NaTl3Li4S4 (P-43m)

NaTl3Li4S4 was derived from NaLiS (F-43m; itself made from Li2S by substitution) by replacing 75% of the Na by Ag in an ordered pattern, then replacing Ag by Tl.

Method
VASP relaxed the cell in PBE, with PBE PAW potentials (Li_sv, Na_pv, S, Tl_d), a 520 eV cutoff, Gaussian smearing of 0.02 eV. That geometry also served for the hybrid HSE06 (VASP) and r2SCAN (VASP). A copy was also relaxed with the machine-learned potential PET-OMAD-S+D3(BJ).

Computing times, on virtual CPUs of a shared server
Method | k-points | One run
PBE (VASP) | 4×4×4 | 2.8 min on 1 CPU
r2SCAN (VASP) | 4×4×4 | 5.4 min on 1 CPU
HSE06 (VASP) | 2×2×2 | 6.8 min on 1 CPU
PET-OMAD-S+D3(BJ) | n/a | under 1 s on 1 CPU
One run is the wall time to compute the 12-atom cell from scratch, at fixed geometry with those k-points, plus any analysis of its bands, orbitals and charges, which differs between methods.

A machine-learned potential finds that this structure, once disturbed, distorts and gains at least 171 meV per atom. Spin-orbit coupling is left out of the properties listed below, though the crystal holds Tl. The formation energy's elemental references include the S8 molecule.

Structure
The crystal is cubic, P-43m (No. 215), with a = 6.709 Å. Its sites are Li 3d (0, 0, 1/2), 1b (1/2, 1/2, 1/2); Tl 3c (0, 1/2, 1/2); Na 1a (0, 0, 0); S 4e (0.233, 0.233, 0.233).

Properties
Property | Method and value
Band gap (eV) | PBE gives 0.99, HSE06 gives 1.49, r2SCAN gives 1.19
Formation energy (eV/atom) | PBE gives −0.669, PET-OMAD-S+D3(BJ) gives −0.710
Volume per atom (Å³) | PBE gives 25.17, PET-OMAD-S+D3(BJ) gives 22.73
Harmonic-mean electron mass (m_e) | PBE gives 0.511
Harmonic-mean hole mass (m_e) | PBE gives 0.76

In PBE the gap is indirect; the valence edge is mainly S p and Tl s.

Stability
At 0 K, PET-OMAD-S+D3(BJ) finds it unstable, with imaginary vibration at the zone centre (down to 77i cm⁻¹).